Relaxed structures: CdTiCSe

Superlattices of CdTiCSe and ZnTiCSe were built with (010) interfaces. Each has n planes of Cd and then n of Zn, and n was varied. Indices refer to the conventional cell of the ordered crystal (Pmm2). Each stands free: its atoms and lattice relaxed, so the two kinds of layer share one in-plane lattice. The two pure crystals are given unstrained, in the same structure.

CdTiCSe (Pmm2), relaxed in PBE (Quantum ESPRESSO):
{"group": "Pmm2", "cell": {"a": 3.55, "b": 3.968, "c": 5.719}, "sites": [["C", "1b", 0, 0.5, 0.2738], ["Cd", "1a", 0, 0, 0.0871], ["Se", "1c", 0.5, 0, 0.7028], ["Ti", "1d", 0.5, 0.5, 0.4363]]}

ZnCdTi2C2Se2 (Pmm2), 2 + 2 superlattice, relaxed in PBE (Quantum ESPRESSO):
{"group": "Pmm2", "cell": {"a": 3.538, "b": 15.359, "c": 5.559}, "sites": [["C", "1a", 0, 0, 0.2608], ["C", "1b", 0, 0.5, 0.2618], ["C", "2g", 0, 0.2339, 0.2629], ["Cd", "2g", 0, 0.3671, 0.0896], ["Se", "2h", 0.5, 0.1203, 0.737], ["Se", "2h", 0.5, 0.3703, 0.6961], ["Ti", "1c", 0.5, 0, 0.4342], ["Ti", "1d", 0.5, 0.5, 0.4278], ["Ti", "2h", 0.5, 0.2393, 0.4325], ["Zn", "2g", 0, 0.1175, 0.0895]]}
